Relaxed structures: La2O3

In La2O3, one La atom in 16 (site 2 of 2) was replaced by Y, Ba or Lu. All runs used one cell of 40 atoms, in which the atoms and the lattice relaxed.

Y substituting for La (site 2 of 2) in La2O3 (Ia-3), 1 in 16, relaxed in r2SCAN:
{"group": "R-3", "cell": {"a": 16.003, "c": 9.841}, "sites": [["La", "9e", 0, 0.5, 0], ["La", "18f", 0.011, 0.7726, 0.0182], ["La", "18f", 0.0734, 0.1753, 0.6491], ["O", "18f", 0.0007, 0.2686, 0.7443], ["O", "18f", 0.0061, 0.4838, 0.7523], ["O", "18f", 0.069, 0.1643, 0.3954], ["O", "18f", 0.0701, 0.9216, 0.8901], ["Y", "3a", 0, 0, 0]]}

Y substituting for La (site 2 of 2) in La2O3 (Ia-3), 1 in 16, relaxed in PBEsol:
{"group": "R-3", "cell": {"a": 15.866, "c": 9.759}, "sites": [["La", "9e", 0, 0.5, 0], ["La", "18f", 0.0109, 0.7725, 0.0183], ["La", "18f", 0.0735, 0.1754, 0.649], ["O", "18f", 0.0006, 0.2681, 0.7441], ["O", "18f", 0.0061, 0.4844, 0.7524], ["O", "18f", 0.0694, 0.1645, 0.3961], ["O", "18f", 0.0705, 0.9215, 0.8906], ["Y", "3a", 0, 0, 0]]}

Y substituting for La (site 2 of 2) in La2O3 (Ia-3), 1 in 16, relaxed in r2SCAN+D3(BJ):
{"group": "R-3", "cell": {"a": 15.959, "c": 9.813}, "sites": [["La", "9e", 0, 0.5, 0], ["La", "18f", 0.0109, 0.7725, 0.018], ["La", "18f", 0.0735, 0.1752, 0.6493], ["O", "18f", 0.0006, 0.2687, 0.7445], ["O", "18f", 0.0059, 0.4836, 0.7523], ["O", "18f", 0.0691, 0.1643, 0.3952], ["O", "18f", 0.0699, 0.9215, 0.89], ["Y", "3a", 0, 0, 0]]}

Ba substituting for La (site 2 of 2) in La2O3 (Ia-3), 1 in 16, spin-polarized, relaxed in r2SCAN:
{"group": "R-3", "cell": {"a": 16.162, "c": 9.883}, "sites": [["Ba", "3a", 0, 0, 0], ["La", "9e", 0, 0.5, 0], ["La", "18f", 0.0075, 0.7664, 0.0203], ["La", "18f", 0.0748, 0.1775, 0.6465], ["O", "18f", 0.002, 0.7311, 0.2615], ["O", "18f", 0.0045, 0.484, 0.7562], ["O", "18f", 0.0685, 0.1627, 0.3926], ["O", "18f", 0.0781, 0.9063, 0.8852]]}

Ba substituting for La (site 2 of 2) in La2O3 (Ia-3), 1 in 16, spin-polarized, relaxed in PBEsol:
{"group": "R-3", "cell": {"a": 16.017, "c": 9.796}, "sites": [["Ba", "3b", 0, 0, 0.5], ["La", "9d", 0, 0.5, 0.5], ["La", "18f", 0.0076, 0.7665, 0.5204], ["La", "18f", 0.0748, 0.1774, 0.1465], ["O", "18f", 0.0019, 0.7317, 0.7613], ["O", "18f", 0.0045, 0.4846, 0.256], ["O", "18f", 0.0689, 0.163, 0.8934], ["O", "18f", 0.0782, 0.9066, 0.3858]]}

Ba substituting for La (site 2 of 2) in La2O3 (Ia-3), 1 in 16, spin-polarized, relaxed in r2SCAN+D3(BJ):
{"group": "R-3", "cell": {"a": 16.114, "c": 9.858}, "sites": [["Ba", "3b", 0, 0, 0.5], ["La", "9d", 0, 0.5, 0.5], ["La", "18f", 0.0074, 0.7662, 0.5204], ["La", "18f", 0.0749, 0.1773, 0.1467], ["O", "18f", 0.002, 0.7311, 0.7614], ["O", "18f", 0.0044, 0.4839, 0.2562], ["O", "18f", 0.0685, 0.1626, 0.8924], ["O", "18f", 0.0778, 0.9061, 0.3852]]}

Lu substituting for La (site 2 of 2) in La2O3 (Ia-3), 1 in 16, relaxed in r2SCAN:
{"group": "R-3", "cell": {"a": 15.974, "c": 9.835}, "sites": [["La", "9d", 0, 0.5, 0.5], ["La", "18f", 0.0114, 0.7737, 0.5179], ["La", "18f", 0.0733, 0.1749, 0.1498], ["Lu", "3b", 0, 0, 0.5], ["O", "18f", 0.0011, 0.2686, 0.2451], ["O", "18f", 0.0063, 0.4837, 0.2519], ["O", "18f", 0.0689, 0.9234, 0.3903], ["O", "18f", 0.0692, 0.1646, 0.8958]]}

Lu substituting for La (site 2 of 2) in La2O3 (Ia-3), 1 in 16, relaxed in PBEsol:
{"group": "R-3", "cell": {"a": 15.839, "c": 9.755}, "sites": [["La", "9d", 0, 0.5, 0.5], ["La", "18f", 0.0113, 0.7735, 0.518], ["La", "18f", 0.0734, 0.175, 0.1495], ["Lu", "3b", 0, 0, 0.5], ["O", "18f", 0.001, 0.2681, 0.2449], ["O", "18f", 0.0063, 0.4842, 0.2521], ["O", "18f", 0.0695, 0.9232, 0.3907], ["O", "18f", 0.0696, 0.1647, 0.8965]]}

Lu substituting for La (site 2 of 2) in La2O3 (Ia-3), 1 in 16, relaxed in r2SCAN+D3(BJ):
{"group": "R-3", "cell": {"a": 15.929, "c": 9.807}, "sites": [["La", "9e", 0, 0.5, 0], ["La", "18f", 0.0114, 0.7736, 0.0176], ["La", "18f", 0.0734, 0.1748, 0.6499], ["Lu", "3a", 0, 0, 0], ["O", "18f", 0.0011, 0.2687, 0.7454], ["O", "18f", 0.0061, 0.4835, 0.7519], ["O", "18f", 0.0688, 0.9233, 0.8902], ["O", "18f", 0.0693, 0.1645, 0.3956]]}
